Sn2Pb3S3Se2 (R-3m)

This crystal was derived from Mg2Pb3S3Se2 (R-3m; itself made from PbS by substitution) by replacing Mg by Sn.

r2SCAN: meta-GGA DFT (our DFT code), gave the structure
HSE06: hybrid DFT (our DFT code), relaxed for itself
PBEsol: plane-wave DFT (our DFT code), relaxed for itself
r2SCAN+SOC: meta-GGA DFT (our DFT code), relaxed for itself

Computing times, on virtual CPUs of a shared AMD EPYC server
Method | k-points | One run
r2SCAN (our DFT code) | 9×9×9 | 82 s on 2 CPUs
PBEsol (our DFT code) | 9×9×9 | 89 s on 1 CPU
TM (VASP) | 9×9×9 | not given
r2SCAN+SOC (our DFT code) | 9×9×9 | 87 s on 4 CPUs
HSE06 (our DFT code) | 9×9×9 | 54 s on 16 CPUs
HISS (our DFT code) | 9×9×9 | 60 s on 16 CPUs
One run is the wall time to compute the 10-atom cell from scratch, at fixed geometry with those k-points, plus any analysis of its bands, orbitals and charges, which differs between methods.

The formation energy's elemental references include the S8 molecule.

The crystal is trigonal (R-3m). Its primitive cell in POSCAR format:
Sn2Pb3S3Se2
1.0
-4.238 0 0
2.119 -3.6702 0
2.119 1.2234 17.299
Sn S Se Pb
2 3 2 3
Direct
0.2049 0.6024 0.8073
0.7951 0.3976 0.1927
0 0.5 0.5
0.3998 0.6999 0.0997
0.6002 0.3001 0.9003
0.8044 0.9022 0.7065
0.1956 0.0978 0.2935
0.3994 0.1997 0.5991
0.6006 0.8003 0.4009
0 0 0

Sn has 3 S at 2.93 and 3 Se at 3.00 Å.

The polar vibrations of monochalcogenides of Ge, Sn or Pb are sensitive to the pseudopotential, the basis and, with a narrow gap or none, the k-mesh. Under one functional, two programs can differ on them by tens of cm⁻¹, and even on whether the cell is stable, so a difference between methods needn't come from the functional. At 0 K, r2SCAN finds it unstable, with imaginary vibration at the zone centre (down to 43i cm⁻¹), though PBEsol finds no imaginary vibration at the zone centre.

Method | Band gap (eV) | Formation energy (eV/atom) | Volume per atom (Å³) | Highest TO phonon at Γ (cm⁻¹)
r2SCAN | 0.20 | −0.570 | 26.91 | 225
HSE06 | 0.35 | −0.492 | 26.85 | n/a
PBEsol | 0.00 | −0.511 | 25.94 | 223
r2SCAN+SOC | 0.10 | −0.498 | 26.74 | n/a

The r2SCAN gap is so narrow that the bands may be crossed or inverted.